Relaxed structures: Sn2Si3

Shear strain was applied to Sn2Si3 between [100] and [001]. The strain is the decrease of the right angle between them, in hundredths of a radian. Only the atoms relaxed in the strained cells.

Sn2Si3 (Imm2), +0.75% shear strain between [100] and [001], relaxed in PBE:
{"group": "Cm", "cell": {"a": 30.096, "b": 4.208, "c": 4.168, "beta": 97.53}, "sites": [["Si", "2a", 0.1132, 0, 0.1156], ["Si", "2a", 0.1557, 0, 0.6572], ["Si", "2a", 0.1981, 0.5, 0.6983], ["Si", "2a", 0.2405, 0.5, 0.2395], ["Si", "2a", 0.3445, 0, 0.8432], ["Si", "2a", 0.4485, 0.5, 0.4471], ["Sn", "2a", 0.0618, 0.5, 0.0602], ["Sn", "2a", 0.2924, 0, 0.2928], ["Sn", "2a", 0.396, 0.5, 0.8963], ["Sn", "2a", 0.4994, 0, 0.4997]]}

Sn2Si3 (Imm2), +1.5% shear strain between [100] and [001], relaxed in PBE:
{"group": "Cm", "cell": {"a": 30.066, "b": 4.208, "c": 4.168, "beta": 97.11}, "sites": [["Si", "2a", 0.1132, 0, 0.1181], ["Si", "2a", 0.1557, 0, 0.6586], ["Si", "2a", 0.1981, 0.5, 0.6986], ["Si", "2a", 0.2405, 0.5, 0.2385], ["Si", "2a", 0.3445, 0, 0.8419], ["Si", "2a", 0.4485, 0.5, 0.4457], ["Sn", "2a", 0.0618, 0.5, 0.0585], ["Sn", "2a", 0.2924, 0, 0.2933], ["Sn", "2a", 0.396, 0.5, 0.8967], ["Sn", "2a", 0.4994, 0, 0.5]]}

Sn2Si3 (Imm2), +2.25% shear strain between [100] and [001], relaxed in PBE:
{"group": "Cm", "cell": {"a": 30.036, "b": 4.208, "c": 4.168, "beta": 96.69}, "sites": [["Si", "2a", 0.1132, 0, 0.1205], ["Si", "2a", 0.1557, 0, 0.66], ["Si", "2a", 0.198, 0.5, 0.6989], ["Si", "2a", 0.2405, 0.5, 0.2376], ["Si", "2a", 0.3445, 0, 0.8406], ["Si", "2a", 0.4485, 0.5, 0.4443], ["Sn", "2a", 0.0619, 0.5, 0.057], ["Sn", "2a", 0.2924, 0, 0.2937], ["Sn", "2a", 0.396, 0.5, 0.897], ["Sn", "2a", 0.4994, 0, 0.5004]]}
